Relaxed structures: NaInS2

In NaInS2, every Na atom was replaced by Rb or Cs. Each began in the structure of NaInS2, and the atoms and the lattice relaxed within its symmetry.

NaInS2 (R-3m), relaxed in r2SCAN (VASP):
{"group": "R-3m", "cell": {"a": 3.82, "c": 19.859}, "sites": [["In", "3b", 0, 0, 0.5], ["Na", "3a", 0, 0, 0], ["S", "6c", 0, 0, 0.2403]]}

NaInS2 (R-3m), relaxed in LAK (VASP):
{"group": "R-3m", "cell": {"a": 3.856, "c": 19.819}, "sites": [["In", "3b", 0, 0, 0.5], ["Na", "3a", 0, 0, 0], ["S", "6c", 0, 0, 0.2409]]}

NaInS2 (R-3m), relaxed in AM05 (SIESTA):
{"group": "R-3m", "cell": {"a": 3.831, "c": 20.11}, "sites": [["In", "3b", 0, 0, 0.5], ["Na", "3a", 0, 0, 0], ["S", "6c", 0, 0, 0.2396]]}

RbInS2 (R-3m), relaxed in LAK (VASP):
{"group": "R-3m", "cell": {"a": 3.971, "c": 22.835}, "sites": [["In", "3b", 0, 0, 0.5], ["Rb", "3a", 0, 0, 0], ["S", "6c", 0, 0, 0.229]]}

RbInS2 (R-3m), relaxed in AM05 (SIESTA):
{"group": "R-3m", "cell": {"a": 3.95, "c": 22.59}, "sites": [["In", "3b", 0, 0, 0.5], ["Rb", "3a", 0, 0, 0], ["S", "6c", 0, 0, 0.2292]]}

CsInS2 (R-3m), relaxed in r2SCAN (VASP):
{"group": "R-3m", "cell": {"a": 3.959, "c": 23.964}, "sites": [["Cs", "3a", 0, 0, 0], ["In", "3b", 0, 0, 0.5], ["S", "6c", 0, 0, 0.2252]]}

CsInS2 (R-3m), relaxed in AM05 (SIESTA):
{"group": "R-3m", "cell": {"a": 3.981, "c": 23.477}, "sites": [["Cs", "3a", 0, 0, 0], ["In", "3b", 0, 0, 0.5], ["S", "6c", 0, 0, 0.2263]]}
